Relaxed structures: Pd20Te7

In Pd20Te7, one Te atom in 14 (12-fold site) was replaced by Cl or I. All runs used one cell of 54 atoms, in which the atoms and the lattice relaxed.

Pd20Te7 (R-3), relaxed in r2SCAN+rVV10:
{"group": "R-3", "cell": {"a": 11.867, "c": 11.232}, "sites": [["Pd", "6c", 0, 0, 0.3801], ["Pd", "18f", 0.0022, 0.7719, 0.4536], ["Pd", "18f", 0.0334, 0.8581, 0.1856], ["Pd", "18f", 0.0512, 0.7944, 0.9369], ["Te", "3a", 0, 0, 0], ["Te", "18f", 0.035, 0.8034, 0.6853]]}

Pd20Te7 (R-3), relaxed in HISS:
{"group": "R-3", "cell": {"a": 11.881, "c": 11.125}, "sites": [["Pd", "6c", 0, 0, 0.3786], ["Pd", "18f", 0.0113, 0.7768, 0.4502], ["Pd", "18f", 0.0359, 0.863, 0.1821], ["Pd", "18f", 0.0541, 0.7918, 0.933], ["Te", "3a", 0, 0, 0], ["Te", "18f", 0.0381, 0.8058, 0.6833]]}

Cl substituting for Te (12-fold site) in Pd20Te7 (R-3), 1 in 14, relaxed in r2SCAN:
{"group": "R-3", "cell": {"a": 11.958, "c": 22.357}, "sites": [["Cl", "3a", 0, 0, 0], ["Pd", "6c", 0, 0, 0.1894], ["Pd", "6c", 0, 0, 0.3113], ["Pd", "18f", 0.0116, 0.7796, 0.2726], ["Pd", "18f", 0.0118, 0.7729, 0.7731], ["Pd", "18f", 0.0305, 0.8518, 0.4046], ["Pd", "18f", 0.0399, 0.7926, 0.5296], ["Pd", "18f", 0.0433, 0.8447, 0.9007], ["Pd", "18f", 0.0508, 0.7997, 0.0297], ["Te", "3b", 0, 0, 0.5], ["Te", "18f", 0.0362, 0.8033, 0.657], ["Te", "18f", 0.0459, 0.8142, 0.1547]]}

Cl substituting for Te (12-fold site) in Pd20Te7 (R-3), 1 in 14, relaxed in PBEsol:
{"group": "R-3", "cell": {"a": 11.828, "c": 22.129}, "sites": [["Cl", "3a", 0, 0, 0], ["Pd", "6c", 0, 0, 0.1894], ["Pd", "6c", 0, 0, 0.3122], ["Pd", "18f", 0.0155, 0.7764, 0.7735], ["Pd", "18f", 0.0157, 0.7817, 0.2732], ["Pd", "18f", 0.0323, 0.8476, 0.404], ["Pd", "18f", 0.0406, 0.7939, 0.5293], ["Pd", "18f", 0.0412, 0.8426, 0.9016], ["Pd", "18f", 0.048, 0.801, 0.0291], ["Te", "3b", 0, 0, 0.5], ["Te", "18f", 0.0372, 0.8042, 0.6565], ["Te", "18f", 0.0436, 0.8124, 0.1546]]}

Cl substituting for Te (12-fold site) in Pd20Te7 (R-3), 1 in 14, relaxed in r2SCAN+rVV10:
{"group": "R-3", "cell": {"a": 11.895, "c": 22.233}, "sites": [["Cl", "3a", 0, 0, 0], ["Pd", "6c", 0, 0, 0.1894], ["Pd", "6c", 0, 0, 0.3116], ["Pd", "18f", 0.0135, 0.7747, 0.7735], ["Pd", "18f", 0.0136, 0.7808, 0.273], ["Pd", "18f", 0.0313, 0.8503, 0.4046], ["Pd", "18f", 0.0405, 0.7932, 0.5297], ["Pd", "18f", 0.0427, 0.8439, 0.9013], ["Pd", "18f", 0.0504, 0.8001, 0.0297], ["Te", "3b", 0, 0, 0.5], ["Te", "18f", 0.0362, 0.8033, 0.657], ["Te", "18f", 0.0449, 0.8134, 0.1547]]}

Cl substituting for Te (12-fold site) in Pd20Te7 (R-3), 1 in 14, relaxed in HSE06:
{"group": "R-3", "cell": {"a": 11.879, "c": 22.367}, "sites": [["Cl", "3a", 0, 0, 0], ["Pd", "6c", 0, 0, 0.1886], ["Pd", "6c", 0, 0, 0.3095], ["Pd", "18f", 0.0119, 0.7746, 0.7731], ["Pd", "18f", 0.013, 0.7767, 0.2734], ["Pd", "18f", 0.0326, 0.8588, 0.4053], ["Pd", "18f", 0.0417, 0.8485, 0.9014], ["Pd", "18f", 0.0446, 0.7939, 0.5296], ["Pd", "18f", 0.0528, 0.7968, 0.0321], ["Te", "3b", 0, 0, 0.5], ["Te", "18f", 0.0383, 0.8047, 0.6581], ["Te", "18f", 0.0436, 0.8116, 0.1562]]}

Cl substituting for Te (12-fold site) in Pd20Te7 (R-3), 1 in 14, relaxed in HISS:
{"group": "R-3", "cell": {"a": 11.858, "c": 22.299}, "sites": [["Cl", "3a", 0, 0, 0], ["Pd", "6c", 0, 0, 0.1876], ["Pd", "6c", 0, 0, 0.3086], ["Pd", "18f", 0.0133, 0.7766, 0.7734], ["Pd", "18f", 0.015, 0.7767, 0.2742], ["Pd", "18f", 0.0337, 0.862, 0.4055], ["Pd", "18f", 0.0428, 0.8493, 0.9015], ["Pd", "18f", 0.0459, 0.7942, 0.5297], ["Pd", "18f", 0.054, 0.7952, 0.0337], ["Te", "3b", 0, 0, 0.5], ["Te", "18f", 0.0396, 0.8056, 0.6586], ["Te", "18f", 0.0437, 0.8114, 0.1569]]}

I substituting for Te (12-fold site) in Pd20Te7 (R-3), 1 in 14, relaxed in r2SCAN:
{"group": "R-3", "cell": {"a": 11.97, "c": 22.472}, "sites": [["I", "3a", 0, 0, 0], ["Pd", "6c", 0, 0, 0.1892], ["Pd", "6c", 0, 0, 0.3102], ["Pd", "18f", 0.006, 0.7728, 0.7734], ["Pd", "18f", 0.0062, 0.7753, 0.2738], ["Pd", "18f", 0.0323, 0.8567, 0.4063], ["Pd", "18f", 0.039, 0.8494, 0.9029], ["Pd", "18f", 0.0459, 0.7938, 0.5305], ["Pd", "18f", 0.052, 0.7947, 0.0328], ["Te", "3b", 0, 0, 0.5], ["Te", "18f", 0.0355, 0.8038, 0.6574], ["Te", "18f", 0.0404, 0.8083, 0.157]]}

I substituting for Te (12-fold site) in Pd20Te7 (R-3), 1 in 14, relaxed in PBEsol:
{"group": "R-3", "cell": {"a": 11.85, "c": 22.21}, "sites": [["I", "3a", 0, 0, 0], ["Pd", "6c", 0, 0, 0.1888], ["Pd", "6c", 0, 0, 0.311], ["Pd", "18f", 0.0119, 0.7766, 0.7741], ["Pd", "18f", 0.0126, 0.7793, 0.2741], ["Pd", "18f", 0.0333, 0.8518, 0.4054], ["Pd", "18f", 0.0386, 0.8465, 0.9035], ["Pd", "18f", 0.0451, 0.7946, 0.5301], ["Pd", "18f", 0.05, 0.7959, 0.0313], ["Te", "3b", 0, 0, 0.5], ["Te", "18f", 0.0357, 0.8044, 0.6571], ["Te", "18f", 0.0399, 0.8083, 0.1564]]}

I substituting for Te (12-fold site) in Pd20Te7 (R-3), 1 in 14, relaxed in r2SCAN+rVV10:
{"group": "R-3", "cell": {"a": 11.912, "c": 22.334}, "sites": [["I", "3a", 0, 0, 0], ["Pd", "6c", 0, 0, 0.1888], ["Pd", "6c", 0, 0, 0.3104], ["Pd", "18f", 0.0086, 0.7749, 0.774], ["Pd", "18f", 0.0092, 0.7773, 0.2742], ["Pd", "18f", 0.0331, 0.8553, 0.4061], ["Pd", "18f", 0.0392, 0.8483, 0.9035], ["Pd", "18f", 0.0463, 0.7943, 0.5305], ["Pd", "18f", 0.0518, 0.7949, 0.0326], ["Te", "3b", 0, 0, 0.5], ["Te", "18f", 0.0354, 0.8038, 0.6575], ["Te", "18f", 0.0398, 0.8079, 0.157]]}

I substituting for Te (12-fold site) in Pd20Te7 (R-3), 1 in 14, relaxed in HSE06:
{"group": "R-3", "cell": {"a": 11.905, "c": 22.397}, "sites": [["I", "3a", 0, 0, 0], ["Pd", "6c", 0, 0, 0.1882], ["Pd", "6c", 0, 0, 0.3091], ["Pd", "18f", 0.0079, 0.776, 0.774], ["Pd", "18f", 0.0093, 0.7742, 0.2749], ["Pd", "18f", 0.0353, 0.8627, 0.4071], ["Pd", "18f", 0.0383, 0.8545, 0.9047], ["Pd", "18f", 0.0512, 0.7943, 0.5311], ["Pd", "18f", 0.0531, 0.7916, 0.0351], ["Te", "3b", 0, 0, 0.5], ["Te", "18f", 0.0382, 0.8058, 0.1584], ["Te", "18f", 0.0385, 0.8058, 0.6582]]}

I substituting for Te (12-fold site) in Pd20Te7 (R-3), 1 in 14, relaxed in HISS:
{"group": "R-3", "cell": {"a": 11.886, "c": 22.307}, "sites": [["I", "3a", 0, 0, 0], ["Pd", "6c", 0, 0, 0.1876], ["Pd", "6c", 0, 0, 0.3087], ["Pd", "18f", 0.0107, 0.7782, 0.7744], ["Pd", "18f", 0.0123, 0.7751, 0.2757], ["Pd", "18f", 0.0362, 0.8645, 0.4072], ["Pd", "18f", 0.0398, 0.855, 0.9046], ["Pd", "18f", 0.052, 0.7943, 0.5313], ["Pd", "18f", 0.0541, 0.791, 0.0362], ["Te", "3b", 0, 0, 0.5], ["Te", "18f", 0.0389, 0.8062, 0.1591], ["Te", "18f", 0.0397, 0.8066, 0.6586]]}
